Relaxed structures: CdZnS2

The amount of N in CdZnS2 was varied, by putting it in place of one S atom (next to 3 Cd and 1 Zn) in cells of 36, 16 and 8 atoms. In each cell the atoms and the lattice relaxed.

N substituting for S (next to 3 Cd and 1 Zn) in CdZnS2 (P3m1), 5.56% N, spin-polarized, relaxed in PBE (VASP):
{"group": "R3m", "cell": {"a": 11.916, "c": 19.771}, "sites": [["Cd", "9b", 0.0974, 0.1947, 0.9497], ["Cd", "9b", 0.1098, 0.5549, 0.2763], ["Cd", "9b", 0.1107, 0.2213, 0.2728], ["N", "3a", 0, 0, 0.9944], ["S", "3a", 0, 0, 0.3262], ["S", "3a", 0, 0, 0.6604], ["S", "9b", 0.1097, 0.2194, 0.1444], ["S", "9b", 0.1104, 0.2209, 0.8177], ["S", "9b", 0.111, 0.5555, 0.1474], ["S", "18c", 0.001, 0.3368, 0.6594], ["Zn", "3a", 0, 0, 0.0935], ["Zn", "3a", 0, 0, 0.4448], ["Zn", "3a", 0, 0, 0.7792], ["Zn", "18c", 0.0009, 0.3324, 0.7784]]}

N substituting for S (next to 3 Cd and 1 Zn) in CdZnS2 (P3m1), 12.5% N, spin-polarized, relaxed in PBE (VASP):
16
Lattice="-3.932 -0.0047 -6.5065 3.932 -0.0047 -6.5065 -3.932 -6.816 -0.005" pbc="T T T"
N -3.932 -4.567 -10.731
S -1.975 -1.121 -10.697
Cd -2.191 -5.555 -9.81
Cd 0 -2.299 -9.687
S -3.932 -2.292 -7.292
S -5.917 -5.656 -7.228
S -1.948 -5.656 -7.228
S 0 -2.307 -7.152
Zn -3.932 -4.551 -6.504
Zn -1.982 -1.124 -6.542
Zn 1.982 -1.124 -6.542
Zn 0 -4.569 -6.194
S -3.932 -4.591 -4.173
S -1.957 -1.116 -4.191
Cd 0 -2.529 -3.376
Cd -1.741 -5.551 -3.304

N substituting for S (next to 3 Cd and 1 Zn) in CdZnS2 (P3m1), 25% N, spin-polarized, relaxed in PBE (VASP):
8
Lattice="3.8381 0 0 -1.9191 3.3239 0 0 0 13.0065" pbc="T T T"
Zn 0 2.216 0.358
N 0 2.216 2.313
Cd 1.919 1.108 2.978
S 1.919 1.108 5.615
Zn 0 2.216 6.386
S 0 2.216 8.755
Cd 1.919 1.108 9.928
S 1.919 1.108 12.442
